Relaxed structures: Rb2CoS2

The amount of P in Rb2CoS2 was varied, by putting it in place of one S atom in cells of 50, 20 and 10 atoms. In each cell the atoms and the lattice relaxed.

Rb2CoS2 (Ibam), spin-polarized, not the ground state, relaxed in PBEsol:
{"group": "Ibam", "cell": {"a": 6.944, "b": 12.996, "c": 5.909}, "sites": [["Co", "4a", 0, 0, 0.25], ["Rb", "8j", 0.1653, 0.3528, 0.5], ["S", "8j", 0.1731, 0.095, 0.5]]}

Rb2CoS2 (Ibam), spin-polarized, not the ground state, relaxed in r2SCAN:
{"group": "Ibam", "cell": {"a": 6.957, "b": 13.202, "c": 6.208}, "sites": [["Co", "4a", 0, 0, 0.25], ["Rb", "8j", 0.1644, 0.3528, 0.5], ["S", "8j", 0.1747, 0.097, 0.5]]}

P substituting for S in Rb2CoS2 (Ibam), 5% P, spin-polarized, not the ground state, relaxed in PBEsol:
50
Lattice="-3.4424 6.4942 -8.8835 3.4869 6.516 8.8822 10.4139 6.5407 -2.9607" pbc="T T T"
Co 6.93 12.988 -10.067
S 5.756 11.746 -8.781
P 8.023 14.242 -8.78
Co 6.942 13.005 -7.425
S 4.711 7.752 -5.935
Rb 1.178 8.44 -5.932
Rb 8.124 8.468 -5.892
Rb 4.618 11.089 -5.852
S 8.184 11.811 -5.936
S 5.788 14.25 -5.942
Co 3.501 6.52 -4.466
Co 6.977 13.035 -4.448
Rb 1.177 4.621 -2.97
S 4.711 5.302 -2.978
S 2.301 7.762 -2.982
Rb 5.827 8.424 -2.965
Rb 9.28 11.098 -2.968
S 5.778 11.792 -2.965
S 8.167 14.27 -2.966
Rb 4.67 14.964 -2.967
Rb 8.202 17.656 -2.984
S 9.388 7.7 -2.888
Rb -1.102 8.407 -2.906
Rb 2.34 11.104 -2.923
Co 3.495 6.523 -1.501
Co 6.965 13.031 -1.495
Rb 2.247 1.896 -0.009
Rb 5.787 4.596 -0.019
S 2.306 5.285 -0.019
S 4.667 7.776 -0.015
Rb 1.202 8.465 -0.013
Rb 8.044 8.474 -0.016
Rb 4.63 11.151 -0.004
Rb 11.542 11.208 -0.037
S 8.168 11.804 -0.01
S 5.775 14.267 -0.004
Rb 9.301 14.921 -0.008
S 1.136 11.874 0.061
Co 3.493 6.521 1.475
Co 6.976 13.033 1.485
S 4.711 5.284 2.935
S 2.266 7.754 2.937
Rb 5.831 8.436 2.928
Rb 9.301 11.101 2.942
S 12.703 11.813 2.899
Rb 2.394 11.043 2.952
S 5.781 11.795 2.954
Co 3.492 6.521 4.382
S 4.701 7.772 5.857
Co 3.49 6.521 7.25

P substituting for S in Rb2CoS2 (Ibam), 5% P, spin-polarized, not the ground state, relaxed in r2SCAN:
50
Lattice="-3.4452 6.5813 -9.3099 3.5243 6.6228 9.3093 10.4921 6.6654 -3.1028" pbc="T T T"
Co 7.034 13.246 -10.713
S 5.762 11.937 -9.309
Co 7.037 13.237 -7.9
S 8.238 12.001 -6.264
S 5.828 14.451 -6.252
P -2.226 7.869 -6.202
S 4.745 7.896 -6.215
Rb 1.242 8.598 -6.213
Rb 8.16 8.606 -6.186
Rb 4.707 11.278 -6.191
Co 3.541 6.615 -4.658
Co 7.05 13.235 -4.692
Rb 1.18 4.699 -3.109
S 4.76 5.369 -3.099
S 2.308 7.879 -3.115
Rb -1.094 8.535 -3.084
Rb 5.862 8.564 -3.1
Rb 2.396 11.27 -3.084
Rb 9.381 11.279 -3.112
S 5.841 11.947 -3.118
S 8.26 14.519 -3.128
Rb 4.723 15.18 -3.121
Rb 8.231 17.908 -3.115
S 9.267 7.883 -3.046
Co 3.525 6.632 -1.556
Co 7.052 13.239 -1.571
Rb 2.348 1.965 -0.021
Rb 5.812 4.667 0.007
S 2.321 5.355 0
S 4.704 7.934 0.004
Rb 1.195 8.585 -0.002
Rb 8.098 8.645 0.006
Rb 4.697 11.33 -0.006
Rb 11.676 11.39 0.008
S 8.283 11.991 -0.02
S 5.834 14.501 -0.015
Rb 9.391 15.175 -0.013
S 1.271 11.978 0.06
Co 7.062 13.24 1.539
Co 3.52 6.639 1.561
S 4.758 5.391 3.115
S 2.292 7.887 3.119
Rb 5.869 8.557 3.116
Rb 2.488 11.226 3.102
Rb 9.39 11.265 3.086
S 5.881 11.941 3.094
S 12.815 12.009 3.127
Co 3.523 6.633 4.672
S 4.721 7.927 6.23
Co 3.522 6.633 7.802

P substituting for S in Rb2CoS2 (Ibam), 12.5% P, spin-polarized, not the ground state, relaxed in PBEsol (doubtful):
20
Lattice="-3.3683 6.4414 -2.9739 -3.5437 -6.5356 -2.9763 -6.9064 -0.0919 5.9437" pbc="T T T"
Co -6.927 -0.115 -4.221
Rb -4.582 -2.093 -2.994
S -4.61 -5.391 -2.947
S -8.117 -1.336 -2.874
P -5.817 1.1 -2.878
Co -6.912 -0.078 -1.496
S -5.675 -1.243 -0.058
Rb -5.9 -4.579 -0.016
Rb -9.307 -1.987 0.018
Rb -2.25 -1.851 -0.024
S -8.094 1.113 -0.041
Rb -11.57 1.684 -0.034
Rb -4.508 1.836 0.039
Rb -7.968 4.432 -0.001
Co -6.906 -0.1 1.425
S -8.094 -1.373 2.888
S -5.709 1.176 2.893
Rb -9.171 1.845 2.983
S -9.163 5.205 3.003
Co -6.903 -0.106 4.269

P substituting for S in Rb2CoS2 (Ibam), 12.5% P, spin-polarized, not the ground state, relaxed in r2SCAN (doubtful):
20
Lattice="-3.4267 6.5824 -3.0925 -3.5687 -6.6567 -3.0886 -6.9948 -0.0777 6.1802" pbc="T T T"
Co -6.991 -0.079 -4.491
Rb -4.586 -2.074 -3.079
S -8.279 -1.379 -3.089
P -5.766 1.226 -3.09
S -4.767 -5.435 -3.043
Co -6.998 -0.074 -1.69
S -5.81 -1.308 -0.053
Rb -5.949 -4.674 0
Rb -9.352 -2.018 0.017
Rb -2.359 -1.91 -0.019
S -8.201 1.153 -0.046
Rb -11.624 1.801 -0.029
Rb -4.637 1.877 0.028
Rb -8.13 4.539 -0.015
Co -6.995 -0.071 1.519
S -8.182 -1.373 3.086
S -5.788 1.212 3.089
Rb -9.284 1.879 3.092
S -9.219 5.269 3.14
Co -6.985 -0.079 4.661

P substituting for S in Rb2CoS2 (Ibam), 25% P, spin-polarized, not the ground state, relaxed in PBEsol:
10
Lattice="0 0 -6.0064 -6.8174 -0.1093 0 3.5103 6.5974 -3.0032" pbc="T T T"
Co 3.491 6.568 -7.303
S -0.959 1.171 -6.006
Rb -4.523 1.761 -6.006
Rb -1.019 4.491 -6.006
S 2.334 5.305 -6.006
Co 3.491 6.568 -4.709
P -5.752 1.128 -3.003
Rb -2.269 2.019 -3.003
Rb 1.196 4.778 -3.003
S -2.199 5.359 -3.003

P substituting for S in Rb2CoS2 (Ibam), 25% P, spin-polarized, not the ground state, relaxed in r2SCAN (doubtful):
10
Lattice="0 0 -6.1572 -7.0064 -0.1514 0 3.6459 6.7469 -3.0786" pbc="T T T"
Co -3.353 6.59 -7.561
S -1.14 1.207 -6.157
Rb -4.629 1.807 -6.157
Rb -1.001 4.555 -6.157
S 2.407 5.393 -6.157
Co -3.353 6.59 -4.754
P -5.828 1.199 -3.079
Rb -2.343 2.006 -3.079
Rb 1.27 4.848 -3.079
S -2.192 5.377 -3.079
